Relaxed structures: Y4Sc3

Films of Y4Sc3 with (101) faces were cut to different thicknesses. Each has the bulk's composition, and bare surfaces. Indices refer to the conventional cell of the ordered crystal (I4/mmm). On the cubic axes of the simpler crystal in which Sc and Y aren't told apart, (101) is of the type {771}. The in-plane lattice was held at the bulk's, and all atoms relaxed.

The (101) surface of Y4Sc3 (I4/mmm), 3.4 Å film, relaxed in PBEsol:
7
Lattice="3.4196 0 0 -1.7098 16.6383 0 0 0 15.9236" pbc="T T F"
Y 1.71 10.355 6.524
Sc 1.71 6.983 7.114
Y 1.71 2.994 7.863
Sc 1.71 16.287 7.962
Y 0 12.942 8.061
Sc 0 8.953 8.81
Y 0 5.581 9.4

The (101) surface of Y4Sc3 (I4/mmm), 6.8 Å film, relaxed in PBEsol:
14
Lattice="3.4196 0 0 -1.7098 16.6383 0 0 0 19.3246" pbc="T T F"
Y 1.71 2.088 6.531
Sc 1.71 7.581 7.121
Y 1.71 11.128 7.605
Sc 1.71 16.37 8.115
Y 0 4.603 8.213
Sc 0 8.98 9.264
Y 0 13.618 9.53
Y 1.71 1.967 9.795
Sc 1.71 6.605 10.061
Y 1.71 10.982 11.112
Sc 1.71 15.853 11.21
Y 0 4.457 11.719
Sc 0 8.004 12.204
Y 0 13.497 12.794

The (101) surface of Y4Sc3 (I4/mmm), 10.2 Å film, relaxed in PBEsol:
21
Lattice="3.4196 0 0 -1.7098 16.6383 0 0 0 22.7255" pbc="T T F"
Y 1.71 2.046 6.498
Sc 1.71 7.533 7.31
Y 1.71 11.193 7.644
Sc 1.71 16.196 7.919
Y 0 4.554 8.243
Sc 0 9.019 9.35
Y 0 13.722 9.538
Y 1.71 1.728 9.714
Sc 1.71 6.573 10.249
Y 1.71 11.184 11.043
Sc 1.71 15.936 11.363
Y 0 4.05 11.683
Sc 0 8.661 12.477
Y 0 13.506 13.012
Y 1.71 1.512 13.187
Sc 1.71 6.215 13.376
Y 1.71 10.68 14.483
Sc 1.71 15.677 14.806
Y 0 4.041 15.082
Sc 0 7.701 15.415
Y 0 13.188 16.228
